Relaxed structures: Li2InAs

In Li2InAs at 2 GPa, every Li atom was replaced by Al, Zn, Cd or Hg. Each began in the structure of Li2InAs, and the atoms and the lattice relaxed at 2 GPa within its symmetry.

Al2InAs (P63/mmc), at 2 GPa, relaxed in PBEsol:
{"group": "P6_3/mmc", "cell": {"a": 4.782, "c": 8.305}, "sites": [["Al", "4f", "1/3", "2/3", 0.5876], ["As", "2b", 0, 0, 0.25], ["In", "2c", "1/3", "2/3", 0.25]]}

Zn2InAs (P63/mmc), at 2 GPa, relaxed in PBEsol:
{"group": "P6_3/mmc", "cell": {"a": 4.751, "c": 7.951}, "sites": [["As", "2b", 0, 0, 0.25], ["In", "2c", "1/3", "2/3", 0.25], ["Zn", "4f", "1/3", "2/3", 0.5859]]}

Cd2InAs (P63/mmc), at 2 GPa, relaxed in PBEsol:
{"group": "P6_3/mmc", "cell": {"a": 4.731, "c": 9.448}, "sites": [["As", "2b", 0, 0, 0.25], ["Cd", "4f", "1/3", "2/3", 0.5714], ["In", "2c", "1/3", "2/3", 0.25]]}

Hg2InAs (P63/mmc), at 2 GPa, relaxed in PBEsol:
{"group": "P6_3/mmc", "cell": {"a": 4.679, "c": 9.988}, "sites": [["As", "2b", 0, 0, 0.25], ["Hg", "4f", "1/3", "2/3", 0.5645], ["In", "2c", "1/3", "2/3", 0.25]]}
